Relaxed structures: IrCuAl2

A uniaxial stress strained IrCuAl2 along [010]. Positive strain is tensile. The atoms and the rest of the lattice relaxed, so that the only stress is the imposed one.

IrCuAl2 (Cmme), relaxed in r2SCAN+D3(BJ):
{"group": "Cmme", "cell": {"a": 5.047, "b": 8.014, "c": 5.175}, "sites": [["Al", "4b", 0.25, 0, 0.5], ["Al", "4g", 0, 0.25, 0.1725], ["Cu", "4a", 0.25, 0, 0], ["Ir", "4g", 0, 0.25, 0.6807]]}

IrCuAl2 (Cmme), relaxed in HSEsol:
{"group": "Cmme", "cell": {"a": 5.033, "b": 8.034, "c": 5.167}, "sites": [["Al", "4b", 0.25, 0, 0.5], ["Al", "4g", 0, 0.25, 0.1701], ["Cu", "4a", 0.25, 0, 0], ["Ir", "4g", 0, 0.25, 0.6787]]}

IrCuAl2 (Cmme), -0.8% uniaxial strain along [010], relaxed in r2SCAN:
{"group": "Cmme", "cell": {"a": 5.081, "b": 7.991, "c": 5.214}, "sites": [["Al", "4b", 0.25, 0, 0.5], ["Al", "4g", 0, 0.25, 0.1727], ["Cu", "4a", 0.25, 0, 0], ["Ir", "4g", 0, 0.25, 0.6812]]}

IrCuAl2 (Cmme), -0.8% uniaxial strain along [010], relaxed in PBEsol:
{"group": "Cmme", "cell": {"a": 5.076, "b": 7.978, "c": 5.208}, "sites": [["Al", "4b", 0.25, 0, 0.5], ["Al", "4g", 0, 0.25, 0.1725], ["Cu", "4a", 0.25, 0, 0], ["Ir", "4g", 0, 0.25, 0.6815]]}

IrCuAl2 (Cmme), -0.8% uniaxial strain along [010], relaxed in r2SCAN+D3(BJ):
{"group": "Cmme", "cell": {"a": 5.056, "b": 7.95, "c": 5.185}, "sites": [["Al", "4b", 0.25, 0, 0.5], ["Al", "4g", 0, 0.25, 0.1731], ["Cu", "4a", 0.25, 0, 0], ["Ir", "4g", 0, 0.25, 0.6814]]}

IrCuAl2 (Cmme), -0.8% uniaxial strain along [010], relaxed in HSE06:
{"group": "Cmme", "cell": {"a": 5.072, "b": 8.024, "c": 5.209}, "sites": [["Al", "4b", 0.25, 0, 0.5], ["Al", "4g", 0, 0.25, 0.171], ["Cu", "4a", 0.25, 0, 0], ["Ir", "4g", 0, 0.25, 0.6791]]}

IrCuAl2 (Cmme), -0.8% uniaxial strain along [010], relaxed in HSEsol:
{"group": "Cmme", "cell": {"a": 5.041, "b": 7.97, "c": 5.177}, "sites": [["Al", "4b", 0.25, 0, 0.5], ["Al", "4g", 0, 0.25, 0.1706], ["Cu", "4a", 0.25, 0, 0], ["Ir", "4g", 0, 0.25, 0.6793]]}

IrCuAl2 (Cmme), -1.6% uniaxial strain along [010], relaxed in r2SCAN:
{"group": "Cmme", "cell": {"a": 5.091, "b": 7.926, "c": 5.225}, "sites": [["Al", "4b", 0.25, 0, 0.5], ["Al", "4g", 0, 0.25, 0.1733], ["Cu", "4a", 0.25, 0, 0], ["Ir", "4g", 0, 0.25, 0.6819]]}

IrCuAl2 (Cmme), -1.6% uniaxial strain along [010], relaxed in PBEsol:
{"group": "Cmme", "cell": {"a": 5.085, "b": 7.913, "c": 5.219}, "sites": [["Al", "4b", 0.25, 0, 0.5], ["Al", "4g", 0, 0.25, 0.1731], ["Cu", "4a", 0.25, 0, 0], ["Ir", "4g", 0, 0.25, 0.6823]]}

IrCuAl2 (Cmme), -1.6% uniaxial strain along [010], relaxed in r2SCAN+D3(BJ):
{"group": "Cmme", "cell": {"a": 5.066, "b": 7.886, "c": 5.196}, "sites": [["Al", "4b", 0.25, 0, 0.5], ["Al", "4g", 0, 0.25, 0.1737], ["Cu", "4a", 0.25, 0, 0], ["Ir", "4g", 0, 0.25, 0.6821]]}

IrCuAl2 (Cmme), -1.6% uniaxial strain along [010], relaxed in HSE06:
{"group": "Cmme", "cell": {"a": 5.08, "b": 7.959, "c": 5.22}, "sites": [["Al", "4b", 0.25, 0, 0.5], ["Al", "4g", 0, 0.25, 0.1715], ["Cu", "4a", 0.25, 0, 0], ["Ir", "4g", 0, 0.25, 0.6797]]}

IrCuAl2 (Cmme), -1.6% uniaxial strain along [010], relaxed in HSEsol:
{"group": "Cmme", "cell": {"a": 5.05, "b": 7.906, "c": 5.188}, "sites": [["Al", "4b", 0.25, 0, 0.5], ["Al", "4g", 0, 0.25, 0.1712], ["Cu", "4a", 0.25, 0, 0], ["Ir", "4g", 0, 0.25, 0.6799]]}

IrCuAl2 (Cmme), -2.4% uniaxial strain along [010], relaxed in r2SCAN:
{"group": "Cmme", "cell": {"a": 5.101, "b": 7.862, "c": 5.237}, "sites": [["Al", "4b", 0.25, 0, 0.5], ["Al", "4g", 0, 0.25, 0.1739], ["Cu", "4a", 0.25, 0, 0], ["Ir", "4g", 0, 0.25, 0.6826]]}

IrCuAl2 (Cmme), -2.4% uniaxial strain along [010], relaxed in PBEsol:
{"group": "Cmme", "cell": {"a": 5.096, "b": 7.849, "c": 5.231}, "sites": [["Al", "4b", 0.25, 0, 0.5], ["Al", "4g", 0, 0.25, 0.1738], ["Cu", "4a", 0.25, 0, 0], ["Ir", "4g", 0, 0.25, 0.6831]]}

IrCuAl2 (Cmme), -2.4% uniaxial strain along [010], relaxed in r2SCAN+D3(BJ):
{"group": "Cmme", "cell": {"a": 5.076, "b": 7.822, "c": 5.207}, "sites": [["Al", "4b", 0.25, 0, 0.5], ["Al", "4g", 0, 0.25, 0.1743], ["Cu", "4a", 0.25, 0, 0], ["Ir", "4g", 0, 0.25, 0.6828]]}

IrCuAl2 (Cmme), -2.4% uniaxial strain along [010], relaxed in HSE06:
{"group": "Cmme", "cell": {"a": 5.09, "b": 7.895, "c": 5.231}, "sites": [["Al", "4b", 0.25, 0, 0.5], ["Al", "4g", 0, 0.25, 0.1721], ["Cu", "4a", 0.25, 0, 0], ["Ir", "4g", 0, 0.25, 0.6803]]}

IrCuAl2 (Cmme), -2.4% uniaxial strain along [010], relaxed in HSEsol:
{"group": "Cmme", "cell": {"a": 5.059, "b": 7.841, "c": 5.199}, "sites": [["Al", "4b", 0.25, 0, 0.5], ["Al", "4g", 0, 0.25, 0.1717], ["Cu", "4a", 0.25, 0, 0], ["Ir", "4g", 0, 0.25, 0.6806]]}

IrCuAl2 (Cmme), -2.4% uniaxial strain along [010], other dimensions held, relaxed in r2SCAN:
{"group": "Cmme", "cell": {"a": 5.072, "b": 7.862, "c": 5.203}, "sites": [["Al", "4b", 0.25, 0, 0.5], ["Al", "4g", 0, 0.25, 0.1739], ["Cu", "4a", 0.25, 0, 0], ["Ir", "4g", 0, 0.25, 0.6824]]}

IrCuAl2 (Cmme), -2.4% uniaxial strain along [010], other dimensions held, relaxed in PBEsol:
{"group": "Cmme", "cell": {"a": 5.066, "b": 7.849, "c": 5.198}, "sites": [["Al", "4b", 0.25, 0, 0.5], ["Al", "4g", 0, 0.25, 0.1737], ["Cu", "4a", 0.25, 0, 0], ["Ir", "4g", 0, 0.25, 0.6828]]}

IrCuAl2 (Cmme), -2.4% uniaxial strain along [010], other dimensions held, relaxed in r2SCAN+D3(BJ):
{"group": "Cmme", "cell": {"a": 5.047, "b": 7.822, "c": 5.175}, "sites": [["Al", "4b", 0.25, 0, 0.5], ["Al", "4g", 0, 0.25, 0.1743], ["Cu", "4a", 0.25, 0, 0], ["Ir", "4g", 0, 0.25, 0.6826]]}

IrCuAl2 (Cmme), -2.4% uniaxial strain along [010], other dimensions held, relaxed in HSE06:
{"group": "Cmme", "cell": {"a": 5.064, "b": 7.895, "c": 5.199}, "sites": [["Al", "4b", 0.25, 0, 0.5], ["Al", "4g", 0, 0.25, 0.172], ["Cu", "4a", 0.25, 0, 0], ["Ir", "4g", 0, 0.25, 0.6802]]}

IrCuAl2 (Cmme), -2.4% uniaxial strain along [010], other dimensions held, relaxed in HSEsol:
{"group": "Cmme", "cell": {"a": 5.033, "b": 7.841, "c": 5.167}, "sites": [["Al", "4b", 0.25, 0, 0.5], ["Al", "4g", 0, 0.25, 0.1717], ["Cu", "4a", 0.25, 0, 0], ["Ir", "4g", 0, 0.25, 0.6804]]}
